Relaxed structures: W2Mo2Se5Te3

One point defect at a time was put into W2Mo2Se5Te3: Se vacancy (site 4 of 5); Mo-on-W antisite (next to 6 Se); Cu interstitial. The perfect cell has 36 atoms. Its lattice was held, and the atoms relaxed.

W2Mo2Se5Te3 (P3m1), relaxed in rev-vdW-DF2 (VASP):
{"group": "P3m1", "cell": {"a": 3.388, "c": 26.917}, "sites": [["Mo", "1a", 0, 0, 0.3688], ["Mo", "1b", "1/3", "2/3", 0.6215], ["Se", "1a", 0, 0, 0.1916], ["Se", "1a", 0, 0, 0.5608], ["Se", "1b", "1/3", "2/3", 0.3082], ["Se", "1b", "1/3", "2/3", 0.8145], ["Se", "1b", "1/3", "2/3", 0.9376], ["Te", "1a", 0, 0, 0.0602], ["Te", "1a", 0, 0, 0.6915], ["Te", "1b", "1/3", "2/3", 0.4389], ["W", "1a", 0, 0, 0.876], ["W", "1b", "1/3", "2/3", 0.1305]]}

A neutral Se vacancy (site 4 of 5) in W2Mo2Se5Te3 (P3m1), 36-atom cell, relaxed in rev-vdW-DF2 (VASP):
{"group": "P31m", "cell": {"a": 5.868, "c": 26.917}, "sites": [["Mo", "1a", 0, 0, 0.3785], ["Mo", "2b", "1/3", "2/3", 0.3782], ["Mo", "3c", 0, 0.6667, 0.6314], ["Se", "1a", 0, 0, 0.0626], ["Se", "1a", 0, 0, 0.6919], ["Se", "2b", "1/3", "2/3", 0.0639], ["Se", "2b", "1/3", "2/3", 0.1857], ["Se", "2b", "1/3", "2/3", 0.6919], ["Se", "3c", 0, 0.6663, 0.439], ["Se", "3c", 0, 0.6667, 0.8077], ["Te", "1a", 0, 0, 0.5612], ["Te", "2b", "1/3", "2/3", 0.5612], ["Te", "3c", 0, 0.6667, 0.9391], ["Te", "3c", 0, 0.6675, 0.3082], ["W", "1a", 0, 0, 0.8687], ["W", "2b", "1/3", "2/3", 0.8687], ["W", "3c", 0, 0.6765, 0.1247]]}

A neutral Mo-on-W antisite (next to 6 Se) in W2Mo2Se5Te3 (P3m1), 36-atom cell, relaxed in rev-vdW-DF2 (VASP):
{"group": "P31m", "cell": {"a": 5.868, "c": 26.917}, "sites": [["Mo", "1a", 0, 0, 0.124], ["Mo", "1a", 0, 0, 0.6312], ["Mo", "2b", "1/3", "2/3", 0.6312], ["Mo", "3c", 0, 0.3334, 0.3784], ["Se", "1a", 0, 0, 0.4391], ["Se", "1a", 0, 0, 0.8086], ["Se", "2b", "1/3", "2/3", 0.4391], ["Se", "2b", "1/3", "2/3", 0.8085], ["Se", "3c", 0, 0.3333, 0.6919], ["Se", "3c", 0, 0.3338, 0.0625], ["Se", "3c", 0, 0.3338, 0.1854], ["Te", "1a", 0, 0, 0.3084], ["Te", "1a", 0, 0, 0.9399], ["Te", "2b", "1/3", "2/3", 0.3083], ["Te", "2b", "1/3", "2/3", 0.94], ["Te", "3c", 0, 0.3333, 0.5612], ["W", "2b", "1/3", "2/3", 0.1239], ["W", "3c", 0, 0.3334, 0.8697]]}

A neutral Cu interstitial in W2Mo2Se5Te3 (P3m1), 36-atom cell, relaxed in rev-vdW-DF2 (VASP):
{"group": "P31m", "cell": {"a": 5.868, "c": 26.917}, "sites": [["Cu", "1a", 0, 0, 0.2449], ["Mo", "3c", 0, 0.3333, 0.6334], ["Mo", "3c", 0, 0.6684, 0.3852], ["Se", "3c", 0, 0.3333, 0.8062], ["Se", "3c", 0, 0.3336, 0.4458], ["Se", "3c", 0, "2/3", 0.6939], ["Se", "3c", 0, 0.6674, 0.0562], ["Se", "3c", 0, 0.6697, 0.1799], ["Te", "3c", 0, 0.3334, 0.9373], ["Te", "3c", 0, 0.3336, 0.3146], ["Te", "3c", 0, 0.6666, 0.5635], ["W", "3c", 0, 0.333, 0.1176], ["W", "3c", 0, 0.6667, 0.8672]]}
